Relaxed structures: Zr2NbCN2

Films of Zr2NbCN2 with (010) faces were cut to different thicknesses. Each has the bulk's composition, and bare surfaces. Indices refer to the conventional cell of the ordered crystal (Imm2). The in-plane lattice was held at the bulk's, and all atoms relaxed.

The (010) surface of Zr2NbCN2 (Imm2), 4.5 Å film, relaxed in r2SCAN (VASP):
12
Lattice="9.6906 0 0 0 3.2307 0 0 0 15.2616" pbc="T T F"
Zr 3.174 0 6.541
Zr 6.535 0 6.506
N 4.792 1.615 6.482
C 8.153 1.615 6.467
N 1.613 1.615 6.565
Nb 9.65 0 6.694
Nb 4.805 1.615 8.567
N 6.458 0 8.696
Zr 8.02 1.615 8.721
C 3.308 0 8.794
N 9.637 0 8.779
Zr 1.69 1.615 8.756

The (010) surface of Zr2NbCN2 (Imm2), 4.5 Å film, relaxed in PBEsol (VASP):
12
Lattice="9.6079 0 0 0 3.2027 0 0 0 15.2616" pbc="T T F"
Zr 3.142 0 6.538
Zr 6.474 0 6.52
N 4.755 1.601 6.479
C 8.086 1.601 6.481
N 1.588 1.601 6.552
Nb 9.582 0 6.709
Nb 4.778 1.601 8.552
N 6.392 0 8.71
Zr 1.67 1.601 8.741
Zr 7.946 1.601 8.723
C 3.282 0 8.78
N 9.559 0 8.782

The (010) surface of Zr2NbCN2 (Imm2), 9.0 Å film, relaxed in r2SCAN (VASP):
24
Lattice="9.6906 0 0 0 3.2307 0 0 0 19.7847" pbc="T T F"
C 8.151 1.615 6.422
Zr 3.212 0 6.537
N 1.625 1.615 6.463
N 4.812 1.615 6.48
Zr 6.51 0 6.569
Nb 9.641 0 6.705
C 3.251 0 8.688
N 6.45 0 8.684
N 9.683 0 8.763
Zr 1.646 1.615 8.781
Nb 4.76 1.615 8.826
Zr 8.093 1.615 8.81
Zr 3.248 0 10.974
Zr 6.491 0 11.004
Nb 9.605 0 10.959
N 4.838 1.615 11.022
N 1.605 1.615 11.101
C 8.096 1.615 11.097
Nb 4.795 1.615 13.079
Zr 1.665 1.615 13.216
Zr 8.058 1.615 13.247
N 6.471 0 13.322
N 9.658 0 13.305
C 3.305 0 13.363

The (010) surface of Zr2NbCN2 (Imm2), 9.0 Å film, relaxed in PBEsol (VASP):
24
Lattice="9.6079 0 0 0 3.2027 0 0 0 19.7847" pbc="T T F"
C 8.088 1.601 6.439
N 1.591 1.601 6.465
N 4.775 1.601 6.501
Zr 3.18 0 6.558
Zr 6.45 0 6.581
Nb 9.582 0 6.726
C 3.234 0 8.704
N 6.383 0 8.694
N 9.595 0 8.781
Zr 1.619 1.601 8.788
Nb 4.747 1.601 8.814
Zr 8.012 1.601 8.809
Zr 3.208 0 10.976
Zr 6.423 0 10.997
Nb 9.55 0 10.971
N 4.791 1.601 11.003
N 1.579 1.601 11.09
C 8.038 1.601 11.081
Nb 4.778 1.601 13.059
Zr 1.646 1.601 13.204
Zr 7.984 1.601 13.227
C 3.284 0 13.346
N 6.395 0 13.32
N 9.579 0 13.284
